Crystal record: BaCoSb (Pnma)

The starting structure is that of LiEuAs (Pnma), with Li replaced by Co, As replaced by Sb, and Eu replaced by Ba.

VASP relaxed the atoms and the lattice in PBE, with PBE PAW potentials (Co, Sb, Ba_sv_GW), a 520 eV cutoff, Gaussian smearing of 0.1 eV and 3×6×3 k-points along the computed cell's own vectors. The spins are collinear and spin–orbit coupling is left out, so no moment has an orbital part. An atom's moment is the part within a sphere round it, so the atoms' moments needn't add up to the cell's. In a test, such moments on V to Ni lay typically 0.2 to 0.4 μB from measured ordered moments. In a test, a search of spin orders like the one below ended with antiparallel spins for three in four known antiferromagnets, and with parallel ones for seven in eight ferromagnets.

Computing times, on virtual CPUs of a shared Intel Xeon server
Method | k-points | Work | Runs | Total CPU time
PBE (VASP) | 3×6×3 | 1 cell of 12 atoms, relaxed | 6 | 5.1 h
A total includes any relaxation, mostly from another method's geometry, and further runs for band edges, spin states, other properties or references, whose cells and meshes can differ.

The atoms moved far, or the cell changed much in shape, as it relaxed. So its bonds may not be those of the starting structure. The PBE formation energy is against the pure elements, each relaxed by the same method, and has no fitted corrections. In a test on known compounds, such values lay typically 0.05 eV per atom from measured enthalpies, and over 0.18 in one case of ten. It doesn't show whether the crystal is stable against other compounds.

The crystal is orthorhombic (Pnma). Its 12-atom cell in fractional coordinates:
a, b, c = 8.608, 4.284, 10 Å; α, β, γ = 90°, 90°, 90°
Co 0.0683 0.25 0.5062
Co 0.5683 0.25 0.9938
Co 0.9317 0.75 0.4938
Co 0.4317 0.75 0.0062
Sb 0.2757 0.25 0.9528
Sb 0.7757 0.25 0.5472
Sb 0.7243 0.75 0.0472
Sb 0.2243 0.75 0.4528
Ba 0.9819 0.25 0.213
Ba 0.4819 0.25 0.287
Ba 0.0181 0.75 0.787
Ba 0.5181 0.75 0.713

Spin moments in μB, in the same order of atoms:
PBE: 1.43 1.43 1.43 1.43 0.04 0.04 0.04 0.04 −0.01 −0.01 −0.01 −0.01

Property | Method and value
Net spin moment of the 12-atom cell | PBE gives 6.00 μB
Formation energy | PBE gives −0.445 eV/atom
Volume | PBE gives 30.73 Å³ per atom

In PBE the state given has parallel spins, and no gap or one of under 0.1 eV. Its spins started with sizes of 2.5 μB on Co. The crystal was first relaxed from a start with parallel spins, and two other patterns of signs were then tried at that geometry. The first state is the one given. The nearest other had antiparallel spins that cancel, and lay 11 meV per atom of Co above it. An order that wasn't tried may lie lower. The relaxation kept the symmetry of the atoms and their starting spins. Any distortions of under 0.02 Å were then averaged out.